DyCuOTe (P4/nmm)

This crystal was derived from DyCuOSe (P4/nmm) by replacing Se by Te.

PBEsol: plane-wave DFT (VASP), gave the structure
r2SCAN+SOC: meta-GGA DFT (VASP), at the PBEsol geometry
SevenNet-l3i5: machine-learned potential, relaxed for itself

Computing times, on virtual CPUs of a shared Intel Xeon server
Method | k-points | One run
PBEsol (VASP) | 9×9×4 | 3.3 min on 16 CPUs
r2SCAN-L (VASP) | 9×9×4 | 27 min on 8 CPUs
r2SCAN+SOC (VASP) | 9×9×4 | 1.7 h on 16 CPUs
HSE06 (VASP) | 8×8×4 | 84 min on 16 CPUs
SevenNet-l3i5 | n/a | under 1 s on 1 CPU
One run is the wall time to compute the 8-atom cell from scratch, at fixed geometry with those k-points, plus any analysis of its bands, orbitals and charges, which differs between methods. HSE06 (VASP) takes its exact exchange from every second k-point along each axis.

PBEsol: Without U the 4f levels lie too near the Fermi level. r2SCAN+SOC: Without U the 4f levels lie too near the Fermi level; the spins' axis needn't be the easy one; such a functional's orbital moments tend to be too small, by 30 to 50% in metallic Fe and Co and several times over in CoO; the orbital moments and any gap depend on which of an open shell's states the run finds, which needn't be the lowest. The spins were started parallel, and another order may lie lower.

The crystal is tetragonal (P4/nmm). Its primitive cell in JSON:
{"lattice_angstrom": [[0.0, 0.0, 3.9602], [-3.9602, 0.0, 0.0], [0.0, -9.3391, 0.0]], "species": ["O", "O", "Cu", "Cu", "Te", "Te", "Dy", "Dy"], "fractional": [[0.0, 0.0, 0.5], [0.5, 0.5, 0.5], [0.0, 0.0, 0.0], [0.5, 0.5, 0.0], [0.5, 0.0, 0.817], [0.0, 0.5, 0.183], [0.5, 0.0, 0.3866], [0.0, 0.5, 0.6134]]}

Formation energy (eV/atom): PBEsol gives −1.822, SevenNet-l3i5 gives −1.850
Spin moment per atom (μB): PBEsol gives 1.22, r2SCAN+SOC gives 1.21
Volume per atom (Å³): PBEsol gives 18.31, SevenNet-l3i5 gives 18.67
Bulk modulus (GPa): SevenNet-l3i5 gives 74

It has no band gap in PBEsol, and the states at the Fermi level are mainly Dy f.

At 0 K, SevenNet-l3i5 finds no imaginary vibration in a supercell of 32 atoms.